Relaxed structures: MoW3S8

A uniaxial stress strained MoW3S8 along [001]. Positive strain is tensile. Indices refer to the conventional cell of the ordered crystal (Imm2). On the hexagonal axes of the simpler crystal in which W and Mo aren't told apart, [001] is of the type <10-10>. The atoms and the rest of the lattice relaxed, so that the only stress is the imposed one.

MoW3S8 (Imm2), -1.2% uniaxial strain along [001], relaxed in PBE+D3(BJ) (VASP):
{"group": "Imm2", "cell": {"a": 3.161, "b": 24.263, "c": 5.395}, "sites": [["Mo", "2b", 0, 0.5, 0.3327], ["S", "4d", 0, 0.0649, 0.6678], ["S", "4d", 0, 0.1849, 0.3323], ["S", "4d", 0, 0.3151, 0.3322], ["S", "4d", 0, 0.4351, 0.6676], ["W", "2a", 0, 0, 0.3343], ["W", "4d", 0, 0.25, 0.6665]]}

MoW3S8 (Imm2), +1.2% uniaxial strain along [001], relaxed in PBE+D3(BJ) (VASP):
{"group": "Imm2", "cell": {"a": 3.145, "b": 24.187, "c": 5.526}, "sites": [["Mo", "2b", 0, 0.5, 0.668], ["S", "4d", 0, 0.0647, 0.3346], ["S", "4d", 0, 0.1851, 0.6654], ["S", "4d", 0, 0.3149, 0.6655], ["S", "4d", 0, 0.4354, 0.3345], ["W", "2a", 0, 0, 0.6659], ["W", "4d", 0, 0.25, 0.333]]}

MoW3S8 (Imm2), +2.4% uniaxial strain along [001], relaxed in PBE+D3(BJ) (VASP):
{"group": "Imm2", "cell": {"a": 3.138, "b": 24.145, "c": 5.592}, "sites": [["Mo", "2b", 0, 0.5, 0.3312], ["S", "4d", 0, 0.0646, 0.6638], ["S", "4d", 0, 0.1852, 0.336], ["S", "4d", 0, 0.3148, 0.3359], ["S", "4d", 0, 0.4355, 0.6642], ["W", "2a", 0, 0, 0.3335], ["W", "4d", 0, 0.25, 0.6677]]}

MoW3S8 (Imm2), +2.4% uniaxial strain along [001], other dimensions held, relaxed in PBE+D3(BJ) (VASP):
{"group": "Imm2", "cell": {"a": 3.153, "b": 24.226, "c": 5.592}, "sites": [["Mo", "2b", 0, 0.5, 0.3313], ["S", "4d", 0, 0.0643, 0.6642], ["S", "4d", 0, 0.1855, 0.3356], ["S", "4d", 0, 0.3145, 0.3356], ["S", "4d", 0, 0.4358, 0.6646], ["W", "2a", 0, 0, 0.3336], ["W", "4d", 0, 0.25, 0.6676]]}
